Relaxed structures: Mg3Y3PdCuGa

One point defect at a time was put into Mg3Y3PdCuGa: Ga-on-Mg antisite; Y interstitial; N interstitial. The perfect cell has 27 atoms. Its lattice was held, and the atoms relaxed.

Mg3Y3PdCuGa (P3), relaxed in r2SCAN:
{"group": "P3", "cell": {"a": 7.469, "c": 4.072}, "sites": [["Cu", "1b", "1/3", "2/3", 0.0003], ["Ga", "1c", "2/3", "1/3", 0.4996], ["Mg", "3d", 0.0911, 0.6639, 0.5001], ["Pd", "1a", 0, 0, 0.4998], ["Y", "3d", 0.3249, 0.0756, 0]]}

Mg3Y3PdCuGa (P3), relaxed in PBEsol:
{"group": "P3", "cell": {"a": 7.409, "c": 4.024}, "sites": [["Cu", "1b", "1/3", "2/3", 0.9999], ["Ga", "1c", "2/3", "1/3", 0.5002], ["Mg", "3d", 0.0898, 0.4255, 0.4999], ["Pd", "1a", 0, 0, 0.5002], ["Y", "3d", 0.3235, 0.2493, 0]]}

A neutral Ga-on-Mg antisite in Mg3Y3PdCuGa (P3), 27-atom cell, relaxed in r2SCAN:
27
Lattice="7.4695 0 4.0724 -3.7347 6.4688 4.0724 -3.7347 -6.4688 4.0724" pbc="T T T"
Pd 0.008 -0.009 2.031
Y -1.509 1.659 4.049
Cu -0.071 4.287 4.01
Y -0.672 -2.082 4.077
Y 2.154 0.52 4.051
Mg 1.945 -2.151 6.047
Ga -0.002 -4.301 6.083
Mg -2.843 -3.712 6.086
Mg 4.638 -3.695 6.147
Ga -5.546 -2.175 6.11
Mg -2.833 -0.594 6.118
Mg 4.618 -0.601 6.139
Pd 0.026 0.008 6.109
Ga -3.736 2.165 6.12
Ga 3.734 2.164 6.118
Mg 0.918 2.774 6.094
Mg 0.892 5.869 6.07
Mg -1.789 4.299 6.171
Y -5.33 0.423 8.094
Y -1.48 1.609 8.147
Cu 0.053 4.32 8.146
Y 3.144 4.37 8.121
Y 2.221 -4.837 8.165
Cu 3.634 -2.16 8.21
Y -0.582 -2.109 8.164
Y 2.143 0.449 8.219
Pd 0 -0.021 10.184

A neutral Ga-on-Mg antisite in Mg3Y3PdCuGa (P3), 27-atom cell, relaxed in PBEsol:
27
Lattice="7.4086 0 4.0236 -3.7043 6.416 4.0236 -3.7043 -6.416 4.0236" pbc="T T T"
Pd 0.007 -0.007 2.01
Y -0.67 -2.053 4.029
Y 2.134 0.507 4.003
Y -1.487 1.647 4.001
Cu -0.075 4.252 3.958
Ga -0.001 -4.269 6.002
Mg -2.814 -3.694 6.01
Ga -5.522 -2.155 6.036
Mg 1.919 -2.134 5.977
Mg -2.804 -0.579 6.045
Pd 0.025 0.01 6.033
Ga 3.709 2.153 6.045
Mg 0.915 2.742 6.019
Mg 0.896 5.828 5.995
Mg 4.603 -3.677 6.078
Mg 4.588 -0.587 6.067
Ga -3.707 2.147 6.055
Mg -1.784 4.267 6.095
Y -5.294 0.405 7.997
Y -1.453 1.597 8.049
Cu 0.054 4.285 8.049
Y 3.112 4.341 8.03
Y 2.209 -4.799 8.067
Y -0.581 -2.084 8.06
Cu 3.599 -2.141 8.114
Y 2.121 0.438 8.118
Pd 0.004 -0.026 10.062

A neutral Y interstitial in Mg3Y3PdCuGa (P3), 27-atom cell, relaxed in r2SCAN:
28
Lattice="7.4695 0 4.0724 -3.7347 6.4688 4.0724 -3.7347 -6.4688 4.0724" pbc="T T T"
Pd 0.096 0.155 1.916
Y -2.169 -3.827 3.706
Cu 3.604 -1.823 3.971
Y -0.259 -1.683 4.146
Y 2.243 0.633 4.124
Y -1.478 1.624 4.159
Cu 0.108 4.217 4.237
Ga -0.108 -4.221 6.012
Ga -3.796 2.127 5.99
Mg 2.01 -2.213 6.121
Mg -2.758 -0.768 6.055
Mg -1.773 4.203 6.141
Mg 1.037 5.871 6.138
Mg -5.57 -2.28 6.209
Mg 4.698 -0.694 6.212
Pd 0.03 0.06 6.238
Ga 3.739 2.134 6.243
Mg 0.932 2.742 6.234
Mg -2.909 -3.711 6.432
Y -1.797 1.49 8.024
Y 2.097 -4.86 8.147
Y -0.603 -2.113 8.216
Y -5.098 0.02 8.223
Y 2.175 0.387 8.187
Y 3.122 4.417 8.212
Cu 3.449 -2.084 8.266
Mg 0.629 2.7 9.276
Pd 0.082 0.137 10.315

A neutral Y interstitial in Mg3Y3PdCuGa (P3), 27-atom cell, relaxed in PBEsol:
28
Lattice="7.4086 0 4.0236 -3.7043 6.416 4.0236 -3.7043 -6.416 4.0236" pbc="T T T"
Pd 0.094 0.153 1.888
Y -2.128 -3.83 3.673
Cu 3.579 -1.803 3.92
Y -0.287 -1.666 4.077
Y 2.216 0.617 4.077
Y -1.436 1.608 4.109
Cu 0.117 4.192 4.193
Ga -0.103 -4.191 5.938
Ga -3.766 2.108 5.883
Mg 1.969 -2.189 6.038
Mg -2.727 -0.747 5.976
Mg -5.535 -2.259 6.144
Mg 4.66 -0.675 6.145
Mg -1.78 4.173 6.06
Pd 0.031 0.055 6.163
Ga 3.703 2.107 6.199
Mg 0.927 2.713 6.167
Mg -2.877 -3.676 6.358
Y -1.778 1.485 7.915
Y 2.088 -4.805 8.061
Y -0.599 -2.092 8.128
Y -5.054 0.013 8.12
Y 2.14 0.357 8.096
Y 3.081 4.406 8.106
Cu 3.435 -2.089 8.159
Mg 0.63 2.673 9.175
Mg -2.67 -0.56 10.086
Pd 0.082 0.125 10.196

A neutral N interstitial in Mg3Y3PdCuGa (P3), 27-atom cell, relaxed in r2SCAN:
28
Lattice="7.4695 0 4.0724 -3.7347 6.4688 4.0724 -3.7347 -6.4688 4.0724" pbc="T T T"
Pd 0.003 -0.111 2.128
N -2.769 -3.83 4.081
Y -0.806 -2.312 4.091
Y 2.152 0.444 4.107
Y -1.474 1.563 4.051
Ga -3.662 2.143 6.03
Ga 3.793 2.177 6.047
Mg 1.926 -2.172 6.069
Mg -5.511 -2.105 6.136
Mg -2.861 -0.561 6.108
Mg 4.659 -0.566 6.051
Pd 0.005 -0.022 6.085
Mg 0.927 2.773 6.089
Mg -1.78 4.298 6.117
Mg -2.782 -3.723 6.2
Mg 0.92 5.892 6.161
Ga 0.11 -4.345 6.252
Cu -3.713 -2.117 8.141
Y -0.626 -2.077 8.135
Cu 3.719 -2.041 8.133
Y 2.199 0.482 8.077
Y -1.497 1.609 8.129
Y 3.13 4.367 8.138
Y 2.536 -4.77 8.172
Y -5.336 0.675 8.182
Cu 0.021 4.282 8.163
Pd 0.012 -0.042 10.111
Mg 0.969 2.73 10.112

A neutral N interstitial in Mg3Y3PdCuGa (P3), 27-atom cell, relaxed in PBEsol:
28
Lattice="7.4086 0 4.0236 -3.7043 6.416 4.0236 -3.7043 -6.416 4.0236" pbc="T T T"
Pd 0.005 -0.105 2.102
N -2.729 -3.791 4.034
Y -0.797 -2.292 4.047
Y -1.46 1.547 3.999
Y 2.124 0.417 4.065
Ga -3.64 2.129 5.948
Mg 1.902 -2.16 6.01
Mg -2.829 -0.551 6.033
Mg 4.63 -0.561 5.976
Pd -0.001 -0.021 6.014
Ga 3.761 2.157 5.961
Mg 0.92 2.736 6.013
Mg -1.781 4.264 6.039
Mg -5.47 -2.088 6.054
Mg 0.919 5.855 6.09
Ga 0.1 -4.309 6.203
Mg -2.75 -3.705 6.158
Y -0.627 -2.042 8.044
Cu 3.696 -2.03 8.033
Y 2.177 0.467 7.973
Y -1.487 1.598 8.032
Y 3.105 4.344 8.027
Y 2.53 -4.734 8.076
Cu -3.688 -2.091 8.051
Y -5.294 0.667 8.084
Cu 0.012 4.248 8.057
Pd 0.017 -0.03 9.988
Mg 0.966 2.699 9.963
